LaPd5Ag2 (I4/mmm)

The starting structure is a calculated one from the Alexandria database (agm006012055).

Structure relaxed by r2SCAN in our DFT code. Relaxed separately: PBEsol (our DFT code) and the machine-learned potential MACE-MPA-0.

Computing times, on virtual CPUs of a shared AMD EPYC server
Method | k-points | One run
r2SCAN (our DFT code) | 9×9×5 | 86 s on 2 CPUs
r2SCAN (VASP) | 9×9×5 | not given
PBEsol (our DFT code) | 9×9×5 | 87 s on 1 CPU
r2SCAN+rVV10+SOC (our DFT code) | 9×9×5 | 86 s on 4 CPUs
HSE06 (our DFT code) | 9×9×5 | 80 s on 12 CPUs
MACE-MPA-0 | n/a | under 1 s on 1 CPU
One run is the wall time to compute the 8-atom cell from scratch, at fixed geometry with those k-points, plus any analysis of its bands, orbitals and charges, which differs between methods.

The density of states is a broadened average over interpolated bands, and can be 20% or more from the value at the Fermi level itself.

The crystal is tetragonal (I4/mmm). Its primitive cell in POSCAR format:
LaPd5Ag2
1.0
0 -4.2175 0
-4.2175 0 0
-2.1087 -2.1087 -7.7892
Pd Ag La
5 2 1
Direct
0.5 0.5 0
0.6309 0.1309 0.7382
0.3691 0.8691 0.2618
0.1309 0.6309 0.7382
0.8691 0.3691 0.2618
0.2513 0.2513 0.4974
0.7487 0.7487 0.5026
0 0 0

Property | r2SCAN | PBEsol | MACE-MPA-0
Formation energy (eV/atom) | −0.446 | −0.398 | −0.414
Volume per atom (Å³) | 17.32 | 16.74 | 17.97
Bulk modulus (GPa) | n/a | 140 | 101
Density of states at E_F (states/eV per atom) | 0.23 | 0.31 | n/a
Shear modulus (GPa) | n/a | 44 | 33
Debye temperature from elasticity (K) | n/a | 262 | 231
Highest phonon at Γ (cm⁻¹) | n/a | 185 | 152

It has no band gap in r2SCAN. It has none in HSE06 either.

At 0 K, PBEsol finds no imaginary vibration at the zone centre.